Relaxed structures: CsOs2O6

A uniaxial stress strained CsOs2O6 along [001]. Positive strain is tensile. Indices refer to the conventional cell of the ordered crystal (Fd-3m). The atoms and the rest of the lattice relaxed, so that the only stress is the imposed one.

CsOs2O6 (Fd-3m), relaxed in PBE (VASP):
{"group": "Fd-3m", "origin": 2, "cell": {"a": 10.279}, "sites": [["Cs", "8b", 0.125, 0.125, 0.625], ["O", "48f", 0.064, 0.375, 0.375], ["Os", "16c", 0, 0, 0]]}

CsOs2O6 (Fd-3m), +1% uniaxial strain along [001], relaxed in PBE (VASP):
{"group": "I4_1/amd", "origin": 2, "cell": {"a": 7.248, "c": 10.383}, "sites": [["Cs", "4b", 0, 0.25, 0.375], ["O", "8e", 0, 0.25, 0.0637], ["O", "16g", 0.1887, 0.0613, 0.875], ["Os", "8c", 0, 0, 0]]}

CsOs2O6 (Fd-3m), +2% uniaxial strain along [001], relaxed in PBE (VASP):
{"group": "I4_1/amd", "origin": 2, "cell": {"a": 7.229, "c": 10.485}, "sites": [["Cs", "4b", 0, 0.25, 0.375], ["O", "8e", 0, 0.25, 0.0634], ["O", "16g", 0.1884, 0.0616, 0.875], ["Os", "8c", 0, 0, 0]]}

CsOs2O6 (Fd-3m), +3% uniaxial strain along [001], relaxed in PBE (VASP):
{"group": "I4_1/amd", "origin": 2, "cell": {"a": 7.211, "c": 10.588}, "sites": [["Cs", "4a", 0, 0.25, 0.875], ["O", "8e", 0, 0.25, 0.1871], ["O", "16g", 0.1882, 0.0618, 0.375], ["Os", "8d", 0, 0, 0.5]]}

CsOs2O6 (Fd-3m), +3% uniaxial strain along [001], other dimensions held, relaxed in PBE (VASP):
{"group": "Fddd", "origin": 2, "cell": {"a": 10.277, "b": 10.28, "c": 10.588}, "sites": [["Cs", "8a", 0.125, 0.125, 0.125], ["O", "16e", 0.0625, 0.375, 0.875], ["O", "16f", 0.125, 0.3125, 0.625], ["O", "16g", 0.125, 0.125, 0.4382], ["Os", "16d", 0, 0, 0.5]]}
